Relaxed structures from a DFT study of interstitial Co in GaP (F-43m)

They can include metastable forms and reference structures, such as a clean host or a free molecule. Learned potentials proposed many of the starting structures, and made any amorphous part.

A periodic cell (CoGa64P64, charge +1, atomic moments summing to 1.9 μB), relaxed in r2SCAN:
129
Lattice="-10.904 0 10.904 0 10.904 10.904 -10.904 10.904 0" pbc="T T T"
Ga -0.007 0.007 0.007
Ga -2.721 2.721 0.006
Ga -2.72 0.006 2.72
Ga -5.446 2.729 2.727
Ga -0.006 2.72 2.72
Ga -2.728 5.446 2.727
Ga -8.177 5.456 2.726
Ga -10.903 8.182 2.727
Ga -5.454 8.177 2.726
Ga -8.184 10.903 2.728
P -4.093 4.093 4.093
P -6.814 6.816 4.087
P -9.537 9.537 4.093
P -12.267 12.266 4.091
Ga -5.442 -0.001 5.441
Ga -2.727 2.728 5.447
Ga -13.633 8.188 5.443
Ga -10.902 10.903 5.447
Ga -8.177 2.727 5.454
Ga -10.903 5.455 5.453
Ga -5.455 5.457 5.455
Ga -8.175 8.175 5.455
Ga -2.726 8.178 5.453
Ga -5.454 10.904 5.454
P -6.815 4.088 6.815
P -9.542 6.816 6.815
P -4.087 6.816 6.814
P -12.267 9.539 6.814
P -6.815 9.542 6.815
P -14.995 12.267 6.814
P -9.538 12.269 6.814
P -12.266 14.996 6.814
Ga -10.903 2.729 8.183
Ga -5.454 2.728 8.176
Ga -13.632 5.444 8.187
Ga -8.174 5.456 8.174
Ga -2.726 5.456 8.176
Ga -10.903 8.177 8.176
Ga -5.455 8.175 8.174
Ga -13.614 10.921 8.166
Ga -8.177 10.903 8.176
Ga -2.728 10.904 8.184
Ga -10.918 13.617 8.166
Ga -8.248 16.286 8.249
Ga -16.282 8.254 8.252
P -9.537 4.093 9.536
P -12.268 6.814 9.539
P -6.816 6.816 9.542
P -9.537 9.537 9.537
P -4.093 9.536 9.537
P -17.721 12.266 9.538
P -12.267 12.269 9.547
P -6.814 12.268 9.538
P -14.998 14.998 9.536
P -12.264 17.722 9.537
P -14.953 9.581 9.581
P -9.576 14.956 9.577
Ga -8.183 2.728 10.902
Ga -16.345 5.443 10.902
Ga -10.903 5.447 10.902
Ga -5.454 5.456 10.903
Ga -13.615 8.168 10.919
Ga -8.177 8.177 10.903
Ga -2.727 8.182 10.902
Ga -16.369 10.921 10.92
Ga -10.897 10.899 10.896
Ga -5.447 10.903 10.901
Ga -13.637 13.638 10.897
Ga -8.166 13.617 10.918
Ga -10.918 16.369 10.918
P -12.266 4.09 12.266
P -14.994 6.814 12.266
P -9.54 6.814 12.268
P -17.721 9.539 12.266
P -6.814 9.54 12.267
P -12.268 9.55 12.267
P -20.443 12.267 12.267
P -14.987 12.268 12.267
P -9.548 12.269 12.266
P -4.09 12.267 12.267
P -17.72 14.996 12.267
P -12.267 14.988 12.267
P -6.814 14.996 12.267
P -14.995 17.721 12.268
P -9.538 17.721 12.265
P -12.267 20.442 12.267
Ga -8.187 5.444 13.632
Ga -10.921 8.167 13.613
Ga -5.444 8.188 13.632
Ga -13.638 10.899 13.637
Ga -8.166 10.922 13.613
Ga -16.367 13.617 13.616
Ga -10.898 13.639 13.636
Ga -13.616 16.368 13.616
P -12.266 6.814 14.994
P -14.998 9.536 14.998
P -9.583 9.583 14.951
P -17.72 12.268 14.995
P -12.268 12.268 14.986
P -6.813 12.267 14.995
P -20.45 14.987 14.986
P -14.959 14.958 14.958
P -9.536 14.998 14.997
P -17.721 17.721 15.006
P -12.269 17.721 14.995
P -14.987 20.45 14.987
Ga -10.901 5.443 16.345
Ga -8.255 8.257 16.279
Ga -19.091 13.633 16.346
Ga -16.288 16.288 16.286
Ga -10.921 10.921 16.369
Ga -13.617 13.618 16.366
P -12.267 9.54 17.721
P -14.995 12.268 17.72
P -9.539 12.266 17.721
P -17.719 15.006 17.719
P -12.268 14.996 17.719
P -20.431 17.72 17.717
Co -17.728 17.744 17.718
P -15.007 17.721 17.72
P -17.719 20.432 17.718
Ga -10.9 8.189 19.09
Ga -8.188 10.902 19.091
Ga -16.347 13.632 19.091
P -12.267 12.268 20.443
P -14.987 14.988 20.449
P -17.717 17.719 20.432
P -20.451 20.452 20.451
Ga -19.091 19.092 21.804

A periodic cell (CoGa64P64, charge -1), relaxed in r2SCAN:
129
Lattice="-10.904 0 10.904 0 10.904 10.904 -10.904 10.904 0" pbc="T T T"
Ga -2.727 2.727 0.001
Ga -8.176 8.173 0.011
Ga -2.728 0 2.728
Ga -0.001 2.727 2.727
P -4.088 4.088 4.088
P -6.816 6.814 4.089
P -9.542 9.541 4.09
P -12.27 12.269 4.095
Ga -5.452 5.45 5.451
Ga -8.178 8.177 5.452
Ga -10.905 10.904 5.455
Ga -13.635 13.632 5.463
P -6.815 4.086 6.816
P -9.543 6.812 6.815
P -4.088 6.814 6.816
P -12.27 9.539 6.816
P -6.814 9.541 6.815
P -14.997 12.258 6.816
P -9.54 12.268 6.814
P -12.263 14.991 6.818
Ga -8.178 0.011 8.178
Ga -8.179 5.45 8.178
Ga -10.907 8.177 8.179
Ga -5.452 8.177 8.178
Ga -0.011 8.174 8.178
Ga -13.64 10.898 8.185
Ga -8.179 10.905 8.179
Ga -16.356 13.624 8.18
Ga -10.899 13.636 8.184
Ga -13.625 16.354 8.179
P -9.542 4.088 9.543
P -12.271 6.812 9.541
P -6.814 6.812 9.543
P -15.009 9.53 9.528
P -9.542 9.54 9.543
P -4.09 9.541 9.542
P -17.72 12.273 9.55
P -12.265 12.262 9.536
P -6.814 12.267 9.541
P -14.99 14.988 9.539
P -9.531 15.005 9.531
P -12.274 17.718 9.55
Ga -10.905 5.455 10.906
Ga -13.641 8.184 10.899
Ga -8.179 8.177 10.907
Ga -16.36 10.897 10.899
Ga -10.907 10.905 10.907
Ga -5.455 10.903 10.906
Ga -19.08 13.628 10.907
Ga -13.626 13.625 10.903
Ga -8.184 13.637 10.899
Ga -16.352 16.351 10.904
Ga -10.899 16.358 10.899
Ga -13.629 19.078 10.905
Ga -10.902 21.804 10.902
P -12.271 4.094 12.272
P -14.995 6.811 12.26
P -9.54 6.813 12.272
P -17.721 9.548 12.274
P -12.265 9.536 12.266
P -6.816 9.539 12.271
P -20.447 12.268 12.271
P -14.992 12.261 12.263
P -9.536 12.262 12.266
P -4.095 12.27 12.271
P -17.717 14.988 12.263
P -12.263 14.99 12.264
P -6.816 14.991 12.263
P -14.989 17.716 12.263
P -9.55 17.717 12.274
P -12.27 20.443 12.271
Ga -13.633 5.465 13.634
Ga -16.356 8.177 13.622
Ga -10.899 8.184 13.642
Ga -19.079 10.904 13.629
Ga -13.627 10.902 13.627
Ga -8.184 10.898 13.641
Ga -16.354 13.626 13.628
Ga -10.903 13.625 13.627
Ga -5.463 13.632 13.635
Ga -19.074 16.35 13.627
Ga -13.628 16.352 13.628
Ga -8.178 16.354 13.624
Ga -16.351 19.073 13.624
Ga -10.904 19.077 13.629
P -12.258 6.81 14.997
P -14.989 9.534 14.99
P -9.528 9.529 15.01
P -17.717 12.259 14.989
P -12.262 12.26 14.993
P -6.814 12.257 14.999
P -20.438 14.988 14.991
P -14.99 14.988 14.991
P -9.538 14.988 14.991
P -17.703 17.705 14.968
P -12.262 17.716 14.99
P -14.989 20.434 14.991
Ga -19.052 19.048 16.335
Ga -13.622 8.177 16.356
Ga -16.351 10.901 16.351
Ga -10.898 10.897 16.36
Ga -19.073 13.624 16.351
Ga -13.627 13.625 16.354
Ga -8.179 13.623 16.356
Ga -21.783 16.36 16.367
Ga -16.36 16.355 16.36
Ga -10.903 16.35 16.351
Ga -13.624 19.072 16.352
Ga -16.364 21.779 16.366
P -12.274 9.548 17.722
P -14.989 12.259 17.718
P -9.55 12.273 17.721
P -17.707 14.963 17.708
P -12.262 14.988 17.717
P -20.477 17.74 17.726
P -14.968 17.705 17.704
P -17.739 20.473 17.735
Co -18.732 18.688 18.744
Ga -13.629 10.904 19.08
Ga -16.351 13.623 19.074
Ga -10.906 13.628 19.08
Ga -19.055 16.325 19.057
Ga -13.626 16.35 19.074
Ga -16.334 19.048 19.053
P -12.27 12.268 20.448
P -14.99 14.988 20.439
P -20.445 20.445 20.446
P -17.725 17.736 20.48
Ga -16.365 16.36 21.785

A periodic cell (CoGa64P64, atomic moments summing to 1 μB), relaxed in r2SCAN:
129
Lattice="-10.904 0 10.904 0 10.904 10.904 -10.904 10.904 0" pbc="T T T"
Ga -2.727 2.728 0.002
Ga -8.183 8.185 0.036
Ga -2.721 0.006 2.72
Ga -5.454 2.733 2.725
Ga -0.003 2.728 2.726
Ga -8.179 5.455 2.726
Ga -10.908 8.182 2.728
Ga -5.453 8.179 2.724
Ga -8.181 10.907 2.727
P -4.088 4.093 4.088
P -6.816 6.817 4.089
P -9.543 9.544 4.091
P -12.267 12.27 4.093
Ga -5.408 0.003 5.405
Ga -10.9 5.45 5.449
Ga -13.614 8.17 5.446
Ga -8.175 2.724 5.454
Ga -2.725 2.733 5.454
Ga -5.453 5.455 5.452
Ga -8.18 8.181 5.453
Ga -2.724 8.179 5.454
Ga -10.904 10.906 5.455
P -6.817 4.092 6.816
P -9.542 6.816 6.815
P -4.09 6.817 6.816
P -12.268 9.539 6.814
P -6.814 9.543 6.814
P -14.99 12.263 6.814
P -9.539 12.27 6.814
P -12.261 14.998 6.817
Ga -16.315 8.181 8.149
Ga -8.187 0.041 8.187
Ga -10.91 2.735 8.181
Ga -5.455 2.725 8.175
Ga -13.625 5.451 8.173
Ga -8.181 5.455 8.18
Ga -2.727 5.455 8.178
Ga -10.904 8.18 8.178
Ga -5.454 8.181 8.179
Ga -0.036 8.186 8.185
Ga -13.629 10.9 8.18
Ga -8.177 10.906 8.177
Ga -2.728 10.907 8.181
Ga -10.905 13.629 8.179
Ga -5.443 13.617 8.173
Ga -8.162 16.258 8.16
P -9.544 4.094 9.545
P -12.269 6.815 9.538
P -6.815 6.816 9.542
P -15 9.54 9.542
P -9.54 9.542 9.54
P -4.091 9.543 9.543
P -12.268 12.264 9.54
P -6.814 12.269 9.54
P -14.992 14.988 9.535
P -9.55 14.985 9.549
P -17.721 12.282 9.555
P -12.282 17.72 9.553
Ga -10.901 0.008 10.901
Ga -8.181 2.735 10.911
Ga -16.341 5.442 10.897
Ga -5.45 5.45 10.899
Ga -10.905 5.459 10.905
Ga -13.63 8.178 10.903
Ga -8.178 8.18 10.904
Ga -2.729 8.182 10.908
Ga -16.362 10.907 10.905
Ga -10.904 10.903 10.904
Ga -5.456 10.906 10.903
Ga -13.63 13.629 10.903
Ga -8.18 13.63 10.905
Ga -10.906 16.364 10.906
P -12.267 4.093 12.267
P -14.992 6.816 12.265
P -9.537 6.816 12.269
P -12.267 9.54 12.267
P -6.814 9.54 12.269
P -17.718 9.553 12.277
P -20.447 12.272 12.27
P -14.994 12.267 12.267
P -9.541 12.265 12.267
P -4.093 12.27 12.267
P -17.717 14.996 12.266
P -12.266 14.991 12.265
P -6.817 14.998 12.262
P -14.99 17.715 12.26
P -9.553 17.72 12.281
P -12.264 20.45 12.264
Ga -13.63 5.457 13.629
Ga -8.174 5.451 13.625
Ga -10.903 8.178 13.63
Ga -5.447 8.17 13.615
Ga -13.629 10.906 13.629
Ga -8.181 10.901 13.629
Ga -16.358 13.631 13.63
Ga -10.904 13.629 13.63
Ga -13.628 16.357 13.628
P -12.264 6.816 14.993
P -14.99 9.538 14.99
P -9.542 9.541 15.001
P -17.717 12.259 14.987
P -12.267 12.268 14.994
P -6.815 12.264 14.988
P -20.434 14.988 14.988
P -14.989 14.992 14.99
P -9.536 14.988 14.992
P -17.706 17.716 14.977
P -12.259 17.715 14.989
P -14.975 20.424 14.975
Ga -10.897 5.442 16.338
Ga -8.153 8.181 16.319
Ga -19.076 13.617 16.346
Ga -16.353 10.902 16.353
Ga -10.905 10.907 16.362
Ga -13.63 13.631 16.358
Ga -16.356 16.357 16.356
P -12.276 9.553 17.719
P -14.987 12.259 17.718
P -9.554 12.282 17.721
P -17.699 14.955 17.699
P -12.265 14.996 17.718
P -20.493 17.714 17.749
P -14.975 17.714 17.704
P -17.714 20.527 17.719
Co -18.712 18.674 18.714
P -12.269 12.272 20.446
P -14.988 14.989 20.434
P -20.44 20.44 20.441
P -17.747 17.716 20.49

A periodic cell (CoGa27P27, charge +1, atomic moments summing to 1.8 μB), relaxed in r2SCAN:
55
Lattice="-8.178 0 8.178 0 8.178 8.178 -8.178 8.178 0" pbc="T T T"
Ga -2.769 2.786 0.109
Ga -0.022 2.705 2.715
Ga -2.755 5.424 2.707
Ga -5.516 8.138 2.718
P -4.103 4.069 4.08
P -6.848 6.784 4.098
P -9.557 9.532 4.078
Ga -2.74 2.714 5.443
Ga -5.473 5.423 5.438
Ga -2.694 7.988 5.388
Ga -8.205 8.167 5.437
Ga -5.588 10.955 5.446
Ga -8.186 13.611 5.455
P -6.831 4.073 6.807
P -9.557 6.811 6.804
P -4.107 6.778 6.8
P -12.283 9.531 6.804
P -6.843 9.523 6.807
P -9.552 12.249 6.803
Ga -8.18 5.461 8.146
Ga -5.47 2.712 8.163
Ga -2.74 5.426 8.165
Ga -10.925 8.169 8.16
Ga -5.451 8.177 8.157
Ga -8.202 10.891 8.168
Ga -5.532 13.652 8.235
Ga -8.196 16.315 8.215
P -9.523 4.101 9.535
P -12.278 6.809 9.543
P -6.816 6.813 9.51
P -15.013 9.532 9.534
P -9.551 9.517 9.517
P -12.285 12.249 9.523
P -9.574 14.96 9.546
P -4.109 9.529 9.552
P -6.851 12.236 9.552
Ga -5.451 5.46 10.87
Ga -8.169 8.181 10.87
Ga -2.736 8.168 10.902
Ga -10.908 10.889 10.855
Ga -5.472 10.893 10.907
Ga -8.21 13.607 10.909
P -9.503 6.751 12.198
P -12.249 9.495 12.219
P -15.021 12.285 12.215
P -12.29 14.994 12.248
P -6.822 9.522 12.253
P -9.576 12.238 12.277
Ga -5.464 8.173 13.623
Ga -8.164 10.89 13.609
Ga -10.925 13.66 13.611
Co -11.459 10.317 14.184
P -9.518 9.485 14.946
P -12.315 12.339 14.994
P -15.017 14.99 14.981

A periodic cell (CoGa64P64, charge -1), relaxed in r2SCAN:
129
Lattice="-10.904 0 10.904 0 10.904 10.904 -10.904 10.904 0" pbc="T T T"
Ga -8.176 8.174 0.003
Ga -5.448 2.724 2.727
Ga -8.174 5.451 2.73
Ga -10.903 8.172 2.73
Ga -13.627 10.901 2.728
Ga -8.179 10.898 2.732
Ga -10.904 13.626 2.73
P -4.076 4.086 4.081
P -6.811 6.822 4.082
P -9.541 9.533 4.094
P -12.266 12.261 4.094
Ga -5.449 5.447 5.441
Ga -13.627 8.178 5.45
Ga -8.167 2.731 5.47
Ga -10.891 5.456 5.456
Ga -8.173 8.172 5.458
Ga -2.725 8.175 5.455
Ga -16.348 10.911 5.454
Ga -10.902 10.9 5.455
Ga -13.629 13.631 5.457
Ga -8.175 13.626 5.454
P -6.808 4.107 6.778
P -9.524 6.803 6.827
P -4.086 6.811 6.818
P -12.265 9.535 6.817
P -6.81 9.549 6.806
P -14.997 12.276 6.824
P -9.537 12.264 6.816
P -12.253 14.991 6.805
Ga -10.906 2.723 8.183
Ga -8.19 5.419 8.208
Ga -13.627 5.451 8.178
Ga -16.353 8.176 8.178
Ga -10.891 8.174 8.172
Ga -5.448 8.187 8.177
Ga -13.627 10.91 8.174
Ga -8.173 10.901 8.177
Ga -16.377 13.606 8.202
Ga -10.9 13.629 8.177
Ga -13.612 16.351 8.18
Ga -10.899 19.082 8.181
Co -5.76 5.084 8.503
P -12.262 6.813 9.538
P -6.798 6.846 9.523
P -14.988 9.538 9.54
P -9.532 9.536 9.54
P -4.076 9.547 9.541
P -12.261 12.267 9.539
P -6.81 12.268 9.539
P -14.95 15.009 9.535
P -9.535 14.994 9.539
P -12.254 17.726 9.542
P -9.559 4.075 9.557
P -17.727 12.239 9.551
Ga -10.908 5.445 10.907
Ga -16.351 5.452 10.904
Ga -13.623 8.178 10.902
Ga -8.168 8.155 10.895
Ga -16.358 10.896 10.907
Ga -10.896 10.906 10.895
Ga -5.449 10.901 10.902
Ga -19.078 13.626 10.905
Ga -13.643 13.634 10.895
Ga -8.173 13.632 10.902
Ga -2.725 13.626 10.905
Ga -16.379 16.328 10.919
Ga -10.902 16.356 10.904
Ga -13.63 19.076 10.903
Ga -10.905 21.802 10.907
P -12.267 4.083 12.268
P -14.987 6.814 12.265
P -9.538 6.805 12.267
P -17.719 9.536 12.271
P -12.26 9.543 12.263
P -6.812 9.536 12.26
P -20.447 12.259 12.273
P -14.996 12.267 12.266
P -9.535 12.269 12.264
P -4.085 12.263 12.267
P -17.729 14.983 12.288
P -12.264 14.989 12.263
P -6.81 14.993 12.266
P -14.999 17.708 12.255
P -9.538 17.716 12.27
P -12.266 20.437 12.272
Ga -13.624 5.448 13.63
Ga -16.355 8.178 13.629
Ga -10.899 8.176 13.627
Ga -5.444 8.175 13.619
Ga -13.627 10.907 13.626
Ga -8.166 10.906 13.625
Ga -16.358 13.628 13.634
Ga -10.897 13.64 13.627
Ga -19.082 16.35 13.636
Ga -13.627 16.358 13.62
P -12.26 6.814 14.991
P -14.986 9.542 14.989
P -9.535 9.544 14.989
P -17.717 12.263 14.996
P -12.26 12.269 14.989
P -6.811 12.267 14.993
P -20.44 14.988 14.996
P -14.989 14.993 14.992
P -9.534 14.99 14.996
P -17.713 17.719 14.992
P -12.267 17.715 14.997
P -14.992 20.442 14.993
Ga -8.173 8.18 16.352
Ga -16.352 10.904 16.352
Ga -10.898 10.907 16.357
Ga -13.624 13.632 16.354
Ga -21.802 16.352 16.353
Ga -16.353 16.355 16.355
P -12.259 9.541 17.717
P -14.987 12.268 17.717
P -9.536 12.266 17.726
P -17.715 14.992 17.719
P -12.263 14.993 17.72
P -20.439 17.72 17.716
P -14.989 17.717 17.719
P -17.713 20.442 17.718
Ga -13.624 10.903 19.083
Ga -16.352 13.629 19.08
Ga -19.079 16.357 19.08
Ga -19.082 21.799 19.086
P -12.267 12.263 20.447
P -14.99 14.991 20.444
P -17.716 17.716 20.445
P -20.442 20.438 20.448

A periodic cell (CoGa64P64, charge -1), relaxed in r2SCAN:
129
Lattice="-10.904 0 10.904 0 10.904 10.904 -10.904 10.904 0" pbc="T T T"
Ga -2.728 2.728 0
Ga -5.451 2.739 2.726
Ga -0.002 2.729 2.727
Ga -2.725 5.452 2.726
Ga -5.453 8.178 2.724
Ga -13.62 10.905 2.727
P -4.082 4.099 4.088
P -6.816 6.815 4.088
P -9.541 9.54 4.087
P -12.26 12.278 4.087
Ga -2.734 2.722 5.447
Ga -5.452 5.45 5.453
Ga -0.004 5.45 5.454
Ga -8.181 8.176 5.454
Ga -2.726 8.175 5.454
Ga -10.912 10.904 5.45
Ga -5.452 10.905 5.451
Ga -8.184 13.63 5.456
P -6.816 4.082 6.81
P -9.544 6.815 6.819
P -4.09 6.814 6.817
P -12.275 9.541 6.811
P -6.816 9.541 6.814
P -15.006 12.26 6.801
P -9.546 12.263 6.817
P -12.272 14.988 6.814
Ga -10.904 2.73 8.174
Ga -5.447 2.723 8.169
Ga -13.631 5.46 8.175
Ga -8.167 5.455 8.173
Ga -10.902 8.195 8.175
Ga -5.452 8.179 8.182
Ga -0.003 8.177 8.18
Ga -13.638 10.911 8.167
Ga -8.18 10.905 8.184
Ga -2.725 10.903 8.178
Ga -10.909 13.63 8.181
Ga -5.456 13.632 8.179
Ga -13.632 16.351 8.18
Ga -8.181 16.354 8.18
P -9.537 4.094 9.536
P -12.262 6.822 9.537
P -6.814 6.816 9.544
P -14.997 9.54 9.538
P -9.54 9.541 9.547
P -4.079 9.543 9.532
P -17.721 12.268 9.538
P -12.271 12.264 9.542
P -6.815 12.277 9.534
P -14.997 14.99 9.544
P -9.543 14.989 9.544
P -12.272 17.718 9.543
Ga -8.175 2.73 10.902
Ga -10.9 5.457 10.903
Ga -5.447 5.462 10.908
Ga -13.629 8.183 10.901
Ga -8.169 8.186 10.927
Ga -2.732 8.182 10.909
Ga -16.357 10.906 10.901
Ga -10.895 10.912 10.909
Ga -5.452 10.903 10.887
Ga -0.001 10.903 10.903
Ga -13.628 13.632 10.902
Ga -8.175 13.627 10.91
Ga -10.909 16.353 10.904
Ga -5.454 16.357 10.901
Ga -8.184 19.078 10.904
P -6.808 9.564 12.225
P -12.263 4.095 12.262
P -14.991 6.817 12.264
P -9.543 6.815 12.275
P -17.721 9.54 12.264
P -12.265 9.54 12.268
P -20.443 12.271 12.264
P -14.994 12.268 12.267
P -9.525 12.257 12.279
P -4.088 12.271 12.264
P -17.72 14.997 12.269
P -12.269 14.99 12.271
P -6.814 15.002 12.259
P -15.004 17.734 12.277
P -9.546 17.717 12.27
P -12.262 20.447 12.258
Ga -10.909 8.175 13.638
Ga -19.083 10.906 13.628
Ga -13.629 10.905 13.629
Ga -16.357 13.634 13.63
Ga -10.895 13.625 13.623
Ga -19.088 16.352 13.639
Ga -13.636 16.365 13.621
Ga -8.18 16.352 13.629
Ga -10.913 19.082 13.63
Ga -8.197 10.872 13.659
Ga -16.384 19.058 13.654
Co -5.803 10.518 13.968
P -12.273 6.811 14.993
P -14.992 9.539 14.993
P -9.567 9.529 15.008
P -17.721 12.269 14.994
P -12.265 12.267 14.992
P -6.799 12.301 14.977
P -20.45 14.988 14.994
P -14.995 14.997 14.994
P -9.538 14.986 14.993
P -17.733 17.692 15.004
P -12.273 17.717 14.992
P -14.962 20.468 14.985
Ga -8.174 13.606 16.349
Ga -10.901 16.36 16.346
Ga -13.655 19.089 16.345
Ga -8.176 8.179 16.352
Ga -10.911 10.896 16.359
Ga -13.629 13.633 16.351
Ga -16.368 16.351 16.36
Ga -16.385 21.78 16.376
P -12.273 9.541 17.722
P -14.992 12.271 17.717
P -9.546 12.258 17.722
P -17.722 14.986 17.723
P -12.267 14.999 17.714
P -20.449 17.716 17.722
P -15.002 17.717 17.717
P -17.735 20.435 17.742
Ga -16.366 19.078 19.083
Ga -19.087 21.801 19.087
P -12.263 12.269 20.441
P -14.991 14.998 20.439
P -17.721 17.716 20.449
P -20.449 20.445 20.449

A periodic cell (CoGa27P27, charge -1), relaxed in r2SCAN:
55
Lattice="-8.178 0 8.178 0 8.178 8.178 -8.178 8.178 0" pbc="T T T"
Ga -8.125 5.485 2.663
Ga -5.479 2.718 2.764
P -4.097 4.1 4.085
P -6.797 6.851 4.075
P -9.534 9.566 4.07
Ga -8.179 2.739 5.444
Ga -2.725 2.739 5.44
Ga -10.801 5.548 5.356
Ga -5.446 5.481 5.441
Ga -8.119 8.263 5.457
P -6.807 4.106 6.802
P -4.093 6.84 6.816
P -9.49 6.869 6.8
P -12.266 9.546 6.807
P -9.55 12.276 6.817
P -6.784 9.616 6.884
Co -5.137 11.054 7.951
Ga -5.449 2.741 8.17
Ga -8.178 5.466 8.17
Ga -2.727 5.475 8.172
Ga -10.91 8.171 8.167
Ga -5.461 8.183 8.192
Ga -8.228 10.901 8.205
P -9.554 4.103 9.511
P -12.279 6.803 9.517
P -14.992 9.555 9.53
P -4.163 9.622 9.502
P -6.797 12.229 9.513
P -12.262 12.278 9.541
P -9.538 15.028 9.518
P -6.827 6.814 9.552
P -9.569 9.521 9.558
Ga -2.748 8.264 10.831
Ga -8.183 2.762 10.883
Ga -10.914 5.457 10.886
Ga -5.451 5.463 10.911
Ga -13.607 8.198 10.886
Ga -8.186 8.176 10.915
Ga -10.901 10.915 10.91
P -9.485 12.285 12.212
P -12.249 15.043 12.217
P -9.55 6.807 12.269
P -6.829 9.524 12.294
P -12.268 9.562 12.269
P -14.987 12.266 12.27
Ga -10.906 8.196 13.625
Ga -13.571 10.952 13.646
Ga -16.351 13.63 13.632
Ga -13.626 16.341 13.632
P -12.177 12.422 14.839
P -9.545 9.567 14.977
P -14.985 14.98 15.002
Ga -8.177 8.199 16.324
Ga -10.916 10.973 16.267
Ga -13.575 13.588 16.296

A periodic cell (CoGa27P27, atomic moments summing to 1.1 μB), relaxed in r2SCAN:
55
Lattice="-8.178 0 8.178 0 8.178 8.178 -8.178 8.178 0" pbc="T T T"
Ga -2.708 2.706 0.016
Ga -5.435 5.425 0.026
Ga -5.439 2.705 2.749
Ga -2.704 5.423 2.75
Ga -8.154 10.881 2.75
Ga -8.144 5.441 2.76
Ga -10.885 8.201 2.753
Ga -5.428 8.152 2.752
P -4.071 4.06 4.114
P -6.791 6.8 4.12
P -9.513 9.529 4.123
Ga -8.143 2.662 5.489
Ga -10.869 5.437 5.503
Ga -5.438 5.421 5.478
Ga -2.711 8.134 5.48
Ga -8.152 8.165 5.478
Ga -10.887 10.88 5.481
Ga -5.425 10.878 5.476
Ga -8.154 13.593 5.48
P -6.798 4.053 6.836
P -9.508 6.803 6.845
P -4.074 6.78 6.846
P -12.241 9.495 6.83
P -6.79 9.521 6.846
P -9.519 12.232 6.847
Ga -8.154 5.422 8.198
Ga -10.883 8.149 8.208
Ga -5.429 8.153 8.202
Ga -13.644 10.834 8.173
Ga -8.16 10.878 8.212
Ga -10.893 13.585 8.195
Ga -8.168 16.321 8.198
P -12.278 12.188 9.527
P -9.518 4.059 9.562
P -12.248 6.782 9.568
P -6.782 6.78 9.56
P -14.987 9.495 9.573
P -9.51 9.495 9.566
P -4.077 9.531 9.556
P -6.804 12.246 9.571
P -9.545 14.976 9.584
Ga -8.151 8.132 10.923
Ga -10.88 10.819 10.93
Co -10.896 13.271 10.945
Ga -13.612 13.585 10.92
P -9.515 6.775 12.296
P -12.246 9.499 12.302
P -6.792 9.499 12.281
P -14.964 12.234 12.292
P -9.494 12.226 12.323
P -12.223 14.974 12.274
Ga -13.613 16.316 13.65
P -9.533 9.501 15.018
P -12.246 12.246 15.013
P -14.975 14.958 15.019

A periodic cell (CoGa27P27, charge +2, net moment 3 μB), relaxed in HSE06:
55
Lattice="-8.178 0 8.178 0 8.178 8.178 -8.178 8.178 0" pbc="T T T"
Ga -0.068 0.092 0.065
Ga -2.701 2.707 0.057
Ga -5.477 5.468 0.114
Ga -2.682 0.092 2.683
Ga -0.055 2.703 2.693
Ga -5.459 2.746 2.753
Ga -8.177 5.467 2.753
Ga -2.746 5.455 2.752
Ga -5.471 8.172 2.752
P -4.104 4.101 4.105
P -6.818 6.812 4.11
P -9.546 9.555 4.135
Ga -5.466 0.12 5.465
Ga -2.753 2.749 5.462
Ga -8.181 2.75 5.471
Ga -10.823 5.463 5.456
Ga -5.463 5.454 5.468
Ga -0.111 5.473 5.486
Ga -8.176 8.17 5.459
Ga -2.751 8.171 5.472
Ga -5.458 10.815 5.47
P -6.825 4.098 6.827
P -9.545 6.837 6.841
P -4.108 6.814 6.825
P -6.842 9.534 6.842
P -9.564 12.252 6.849
P -12.256 9.55 6.85
Ga -5.465 2.747 8.176
Ga -8.181 5.458 8.176
Ga -2.752 5.464 8.18
Ga -10.906 8.185 8.207
Ga -5.461 8.172 8.178
Ga -8.19 10.905 8.2
P -6.846 6.836 9.54
P -4.129 9.552 9.547
P -12.263 12.252 9.544
P -9.55 4.121 9.552
P -12.264 6.832 9.572
P -14.976 9.555 9.559
P -9.553 9.553 9.557
P -6.841 12.256 9.573
P -9.552 14.976 9.553
Ga -5.444 5.478 10.814
Ga -8.2 8.189 10.909
Ga -10.912 10.905 10.918
P -9.564 6.836 12.267
P -12.265 9.53 12.266
P -6.85 9.559 12.262
P -15.012 12.253 12.276
P -9.539 12.257 12.263
P -12.253 15.005 12.26
Co -13.664 13.678 13.61
P -9.564 9.558 14.981
P -12.275 12.257 15.015
P -15.02 15.005 15.035

A periodic cell (CoGa27P27, charge +1, net moment 2 μB), relaxed in HSE06:
55
Lattice="-8.178 0 8.178 0 8.178 8.178 -8.178 8.178 0" pbc="T T T"
Ga -5.448 2.728 2.73
Ga -2.729 5.448 2.732
Ga -5.461 8.18 2.72
P -4.089 4.086 4.092
P -6.81 6.803 4.082
P -9.544 9.545 4.083
Ga -8.176 8.177 5.417
Ga -2.728 2.728 5.45
Ga -5.449 5.449 5.451
Ga -10.825 5.531 5.533
Ga -2.717 8.181 5.463
Ga -5.525 10.825 5.529
P -6.808 4.077 6.809
P -4.078 6.804 6.812
P -12.274 9.546 6.812
P -9.547 12.272 6.81
P -9.493 6.857 6.865
P -6.857 9.497 6.86
Ga -8.178 5.409 8.179
Ga -10.942 8.177 8.182
Ga -5.414 8.177 8.177
Ga -13.64 10.894 8.186
Ga -8.179 10.94 8.181
Ga -10.894 13.634 8.189
Ga -5.46 13.634 8.172
Ga -8.177 16.351 8.179
P -6.864 6.86 9.495
P -14.996 9.533 9.54
P -9.501 9.496 9.503
P -4.08 9.543 9.549
P -9.539 14.995 9.541
P -9.547 4.077 9.552
P -12.276 6.803 9.55
P -12.269 12.264 9.557
P -6.808 12.272 9.552
Ga -5.531 5.533 10.824
Ga -10.832 10.829 10.833
Ga -8.181 8.178 10.944
Ga -16.346 10.895 10.899
Ga -8.189 13.634 10.898
Ga -10.896 16.348 10.9
P -9.546 6.803 12.279
P -12.266 9.548 12.269
P -6.809 9.546 12.277
P -14.974 12.265 12.268
Co -12.276 12.292 12.268
P -9.557 12.263 12.272
P -12.268 14.975 12.27
Ga -8.186 10.893 13.641
Ga -16.345 13.634 13.64
Ga -13.637 16.35 13.639
P -9.537 9.533 15.001
P -12.265 12.265 14.981
P -14.993 14.993 14.996
Ga -10.895 10.895 16.352
